Relaxed structures: TaFeSb

One point defect at a time was put into TaFeSb: Fe vacancy; Sb-on-Fe antisite; Fe-on-Sb antisite. The perfect cell has 24 atoms. Its lattice was held, and the atoms relaxed.

A neutral Fe vacancy in TaFeSb (F-43m), 24-atom cell, spin-polarized, relaxed in r2SCAN (VASP):
{"group": "F-43m", "cell": {"a": 11.833}, "sites": [["Fe", "4c", 0.25, 0.25, 0.25], ["Fe", "24f", 0, 0, 0.2508], ["Sb", "16e", 0.1236, 0.1236, 0.3764], ["Sb", "16e", 0.1253, 0.1253, 0.8747], ["Ta", "16e", 0.1256, 0.1256, 0.1256], ["Ta", "16e", 0.1302, 0.1302, 0.6302]]}

A neutral Fe vacancy in TaFeSb (F-43m), 24-atom cell, spin-polarized, relaxed in PBEsol (VASP):
{"group": "F-43m", "cell": {"a": 11.776}, "sites": [["Fe", "4c", 0.25, 0.25, 0.25], ["Fe", "24f", 0, 0, 0.2506], ["Sb", "16e", 0.1238, 0.1238, 0.3762], ["Sb", "16e", 0.1258, 0.1258, 0.8742], ["Ta", "16e", 0.1252, 0.1252, 0.1252], ["Ta", "16e", 0.1298, 0.1298, 0.6298]]}

A neutral Sb-on-Fe antisite in TaFeSb (F-43m), 24-atom cell, spin-polarized, relaxed in r2SCAN (VASP):
{"group": "F-43m", "cell": {"a": 11.833}, "sites": [["Fe", "4c", 0.25, 0.25, 0.25], ["Fe", "24f", 0, 0, 0.254], ["Sb", "4d", 0.25, 0.25, 0.75], ["Sb", "16e", 0.1132, 0.1132, 0.8868], ["Sb", "16e", 0.1267, 0.1267, 0.3733], ["Ta", "16e", 0.1166, 0.1166, 0.6166], ["Ta", "16e", 0.1271, 0.1271, 0.1271]]}

A neutral Sb-on-Fe antisite in TaFeSb (F-43m), 24-atom cell, spin-polarized, relaxed in PBEsol (VASP):
{"group": "F-43m", "cell": {"a": 11.776}, "sites": [["Fe", "4c", 0.25, 0.25, 0.25], ["Fe", "24f", 0, 0, 0.2539], ["Sb", "4d", 0.25, 0.25, 0.75], ["Sb", "16e", 0.1129, 0.1129, 0.8871], ["Sb", "16e", 0.1268, 0.1268, 0.3732], ["Ta", "16e", 0.1165, 0.1165, 0.6165], ["Ta", "16e", 0.1272, 0.1272, 0.1272]]}

A neutral Fe-on-Sb antisite in TaFeSb (F-43m), 24-atom cell, spin-polarized, relaxed in r2SCAN (VASP):
{"group": "F-43m", "cell": {"a": 11.833}, "sites": [["Fe", "4d", 0.25, 0.25, 0.75], ["Fe", "16e", 0.1245, 0.1245, 0.1245], ["Fe", "16e", 0.1278, 0.1278, 0.6278], ["Sb", "4c", 0.25, 0.25, 0.25], ["Sb", "24f", 0, 0, 0.2491], ["Ta", "4a", 0, 0, 0], ["Ta", "4b", 0, 0, 0.5], ["Ta", "24g", 0.0025, 0.25, 0.75]]}

A neutral Fe-on-Sb antisite in TaFeSb (F-43m), 24-atom cell, spin-polarized, relaxed in PBEsol (VASP):
{"group": "F-43m", "cell": {"a": 11.776}, "sites": [["Fe", "4d", 0.25, 0.25, 0.75], ["Fe", "16e", 0.1245, 0.1245, 0.1245], ["Fe", "16e", 0.1288, 0.1288, 0.6288], ["Sb", "4c", 0.25, 0.25, 0.25], ["Sb", "24f", 0, 0, 0.2495], ["Ta", "4a", 0, 0, 0], ["Ta", "4b", 0, 0, 0.5], ["Ta", "24g", 0.0024, 0.25, 0.75]]}
